Relaxed structures: ReSTe

In ReSTe, every Re atom was replaced by Sn or W. Each began in the structure of ReSTe, and the atoms and the lattice relaxed within its symmetry.

SnSTe (R3m), unstable to distortion according to a learned potential, relaxed in r2SCAN+D3(BJ):
{"group": "R3m", "cell": {"a": 3.591, "c": 21.499}, "sites": [["S", "3a", 0, 0, 0.2475], ["Sn", "3a", 0, 0, 0.9857], ["Te", "3a", 0, 0, 0.4355]]}

SnSTe (R3m), unstable to distortion according to a learned potential, relaxed in PBE+D3(BJ):
{"group": "R3m", "cell": {"a": 3.554, "c": 20.999}, "sites": [["S", "3a", 0, 0, 0.2428], ["Sn", "3a", 0, 0, 0.985], ["Te", "3a", 0, 0, 0.4409]]}

WSTe (R3m), relaxed in r2SCAN+D3(BJ):
{"group": "R3m", "cell": {"a": 3.344, "c": 19.684}, "sites": [["S", "3a", 0, 0, 0.2521], ["Te", "3a", 0, 0, 0.4233], ["W", "3a", 0, 0, 0.9934]]}

SnSTe (R3m), held on the lattice of ReSTe, relaxed in r2SCAN+D3(BJ):
{"group": "R3m", "cell": {"a": 3.276, "c": 19.952}, "sites": [["S", "3a", 0, 0, 0.7632], ["Sn", "3a", 0, 0, 0.0136], ["Te", "3a", 0, 0, 0.5545]]}

SnSTe (R3m), held on the lattice of ReSTe, relaxed in PBE+D3(BJ):
{"group": "R3m", "cell": {"a": 3.236, "c": 19.67}, "sites": [["S", "3a", 0, 0, 0.2317], ["Sn", "3a", 0, 0, 0.9872], ["Te", "3a", 0, 0, 0.4497]]}
